Relaxed structures: V3CN2

In V3CN2, one C atom in 4 was replaced by B, O or Cl. All runs used one cell of 24 atoms, in which the atoms and the lattice relaxed.

B substituting for C in V3CN2 (P-3m1), 1 in 4, relaxed in PBE (VASP):
{"group": "P-3m1", "cell": {"a": 5.836, "c": 7.236}, "sites": [["B", "1b", 0, 0, 0.5], ["C", "3f", 0, 0.5, 0.5], ["N", "2d", "1/3", "2/3", 0.839], ["N", "6i", 0.1665, 0.3331, 0.166], ["V", "1a", 0, 0, 0], ["V", "2d", "1/3", "2/3", 0.3421], ["V", "3e", 0, 0.5, 0], ["V", "6i", 0.17, 0.3401, 0.6657]]}

O substituting for C in V3CN2 (P-3m1), 1 in 4, relaxed in PBE (VASP):
{"group": "P-3m1", "cell": {"a": 5.845, "c": 7.208}, "sites": [["C", "3f", 0, 0.5, 0.5], ["N", "2d", "1/3", "2/3", 0.8444], ["N", "6i", 0.1657, 0.3315, 0.1677], ["O", "1b", 0, 0, 0.5], ["V", "1a", 0, 0, 0], ["V", "2d", "1/3", "2/3", 0.3451], ["V", "3e", 0, 0.5, 0], ["V", "6i", 0.1799, 0.3598, 0.6725]]}
